Relaxed structures: MgCdZnO3

One point defect at a time was put into MgCdZnO3: Mg vacancy; Zn vacancy. The perfect cell has 24 atoms. Its lattice was held, and the atoms relaxed.

A neutral Mg vacancy in MgCdZnO3 (P3m1), 24-atom cell, spin-polarized, relaxed in PBE (VASP):
{"group": "P3m1", "cell": {"a": 6.73, "c": 8.424}, "sites": [["Cd", "1b", "1/3", "2/3", 0.0009], ["Cd", "3d", 0.33, 0.165, 0.9906], ["Mg", "3d", 0.5038, 0.0076, 0.3403], ["O", "1a", 0, 0, 0.1024], ["O", "1b", "1/3", "2/3", 0.7398], ["O", "1c", "2/3", "1/3", 0.4145], ["O", "3d", 0.1924, 0.3847, 0.4282], ["O", "3d", 0.3338, 0.1669, 0.7256], ["O", "3d", 0.5027, 0.0055, 0.1089], ["Zn", "1c", "2/3", "1/3", 0.6504], ["Zn", "3d", 0.1677, 0.3355, 0.6551]]}

A neutral Zn vacancy in MgCdZnO3 (P3m1), 24-atom cell, spin-polarized, relaxed in PBE (VASP):
{"group": "P3m1", "cell": {"a": 6.73, "c": 8.424}, "sites": [["Cd", "1a", 0, 0, 0.9891], ["Cd", "3d", 0.5003, 0.0007, 0.9943], ["Mg", "1c", "2/3", "1/3", 0.3502], ["Mg", "3d", 0.1656, 0.3311, 0.347], ["O", "1a", 0, 0, 0.7263], ["O", "1b", "1/3", "2/3", 0.3855], ["O", "1c", "2/3", "1/3", 0.117], ["O", "3d", 0.1653, 0.3307, 0.1111], ["O", "3d", 0.3321, 0.166, 0.4173], ["O", "3d", 0.5179, 0.0359, 0.7375], ["Zn", "3d", 0.3337, 0.1668, 0.6526]]}
